Relaxed structures: TaPt6Al

In TaPt6Al, one Al atom in 4 was replaced by Si or Ge. All runs used one cell of 32 atoms, in which the atoms and the lattice relaxed.

TaPt6Al (P4/mmm), relaxed in r2SCAN:
{"group": "P4/mmm", "cell": {"a": 3.94, "c": 7.841}, "sites": [["Al", "1b", 0, 0, 0.5], ["Pt", "1c", 0.5, 0.5, 0], ["Pt", "1d", 0.5, 0.5, 0.5], ["Pt", "4i", 0, 0.5, 0.2481], ["Ta", "1a", 0, 0, 0]]}

TaPt6Al (P4/mmm), relaxed in r2SCAN+D3(BJ):
{"group": "P4/mmm", "cell": {"a": 3.922, "c": 7.806}, "sites": [["Al", "1b", 0, 0, 0.5], ["Pt", "1c", 0.5, 0.5, 0], ["Pt", "1d", 0.5, 0.5, 0.5], ["Pt", "4i", 0, 0.5, 0.2487], ["Ta", "1a", 0, 0, 0]]}

TaPt6Al (P4/mmm), relaxed in HSE06:
{"group": "P4/mmm", "cell": {"a": 3.933, "c": 7.818}, "sites": [["Al", "1b", 0, 0, 0.5], ["Pt", "1c", 0.5, 0.5, 0], ["Pt", "1d", 0.5, 0.5, 0.5], ["Pt", "4i", 0, 0.5, 0.2476], ["Ta", "1a", 0, 0, 0]]}

Si substituting for Al in TaPt6Al (P4/mmm), 1 in 4, relaxed in r2SCAN:
{"group": "I4/mmm", "cell": {"a": 7.868, "c": 15.748}, "sites": [["Al", "2b", 0, 0, 0.5], ["Al", "4c", 0, 0.5, 0], ["Pt", "8f", 0.25, 0.25, 0.25], ["Pt", "8h", 0.2331, 0.2331, 0], ["Pt", "16n", 0, 0.2491, 0.3788], ["Pt", "16n", 0, 0.2516, 0.1305], ["Si", "2a", 0, 0, 0], ["Ta", "4d", 0, 0.5, 0.25], ["Ta", "4e", 0, 0, 0.2541]]}

Si substituting for Al in TaPt6Al (P4/mmm), 1 in 4, relaxed in PBEsol:
{"group": "I4/mmm", "cell": {"a": 7.832, "c": 15.678}, "sites": [["Al", "2b", 0, 0, 0.5], ["Al", "4c", 0, 0.5, 0], ["Pt", "8f", 0.25, 0.25, 0.25], ["Pt", "8h", 0.2371, 0.2371, 0], ["Pt", "16n", 0, 0.2496, 0.3775], ["Pt", "16n", 0, 0.2507, 0.1293], ["Si", "2a", 0, 0, 0], ["Ta", "4d", 0, 0.5, 0.25], ["Ta", "4e", 0, 0, 0.2534]]}

Si substituting for Al in TaPt6Al (P4/mmm), 1 in 4, relaxed in r2SCAN+D3(BJ):
{"group": "I4/mmm", "cell": {"a": 7.833, "c": 15.669}, "sites": [["Al", "2b", 0, 0, 0.5], ["Al", "4c", 0, 0.5, 0], ["Pt", "8f", 0.25, 0.25, 0.25], ["Pt", "8h", 0.2348, 0.2348, 0], ["Pt", "16n", 0, 0.2493, 0.3787], ["Pt", "16n", 0, 0.2513, 0.1298], ["Si", "2a", 0, 0, 0], ["Ta", "4d", 0, 0.5, 0.25], ["Ta", "4e", 0, 0, 0.2539]]}

Si substituting for Al in TaPt6Al (P4/mmm), 1 in 4, relaxed in HSE06:
{"group": "I4/mmm", "cell": {"a": 7.85, "c": 15.71}, "sites": [["Al", "2b", 0, 0, 0.5], ["Al", "4c", 0, 0.5, 0], ["Pt", "8f", 0.25, 0.25, 0.25], ["Pt", "8h", 0.2329, 0.2329, 0], ["Pt", "16n", 0, 0.2493, 0.3786], ["Pt", "16n", 0, 0.2515, 0.1307], ["Si", "2a", 0, 0, 0], ["Ta", "4d", 0, 0.5, 0.25], ["Ta", "4e", 0, 0, 0.2542]]}

Ge substituting for Al in TaPt6Al (P4/mmm), 1 in 4, relaxed in r2SCAN:
{"group": "I4/mmm", "cell": {"a": 7.891, "c": 15.715}, "sites": [["Al", "2b", 0, 0, 0.5], ["Al", "4c", 0, 0.5, 0], ["Ge", "2a", 0, 0, 0], ["Pt", "8f", 0.25, 0.25, 0.25], ["Pt", "8h", 0.2441, 0.2441, 0.5], ["Pt", "16n", 0, 0.2503, 0.3727], ["Pt", "16n", 0, 0.2509, 0.1254], ["Ta", "4d", 0, 0.5, 0.25], ["Ta", "4e", 0, 0, 0.2503]]}

Ge substituting for Al in TaPt6Al (P4/mmm), 1 in 4, relaxed in PBEsol:
{"group": "I4/mmm", "cell": {"a": 7.854, "c": 15.654}, "sites": [["Al", "2b", 0, 0, 0.5], ["Al", "4c", 0, 0.5, 0], ["Ge", "2a", 0, 0, 0], ["Pt", "8f", 0.25, 0.25, 0.25], ["Pt", "8h", 0.2453, 0.2453, 0.5], ["Pt", "16n", 0, 0.2502, 0.373], ["Pt", "16n", 0, 0.2509, 0.1256], ["Ta", "4d", 0, 0.5, 0.25], ["Ta", "4e", 0, 0, 0.2503]]}

Ge substituting for Al in TaPt6Al (P4/mmm), 1 in 4, relaxed in r2SCAN+D3(BJ):
{"group": "I4/mmm", "cell": {"a": 7.855, "c": 15.639}, "sites": [["Al", "2b", 0, 0, 0.5], ["Al", "4c", 0, 0.5, 0], ["Ge", "2a", 0, 0, 0], ["Pt", "8f", 0.25, 0.25, 0.25], ["Pt", "8h", 0.2443, 0.2443, 0.5], ["Pt", "16n", 0, 0.2503, 0.373], ["Pt", "16n", 0, 0.2508, 0.1251], ["Ta", "4d", 0, 0.5, 0.25], ["Ta", "4e", 0, 0, 0.2503]]}

Ge substituting for Al in TaPt6Al (P4/mmm), 1 in 4, relaxed in HSE06:
{"group": "I4/mmm", "cell": {"a": 7.871, "c": 15.682}, "sites": [["Al", "2b", 0, 0, 0.5], ["Al", "4c", 0, 0.5, 0], ["Ge", "2a", 0, 0, 0], ["Pt", "8f", 0.25, 0.25, 0.25], ["Pt", "8h", 0.2449, 0.2449, 0.5], ["Pt", "16n", 0, 0.2503, 0.3726], ["Pt", "16n", 0, 0.2507, 0.1258], ["Ta", "4d", 0, 0.5, 0.25], ["Ta", "4e", 0, 0, 0.2505]]}
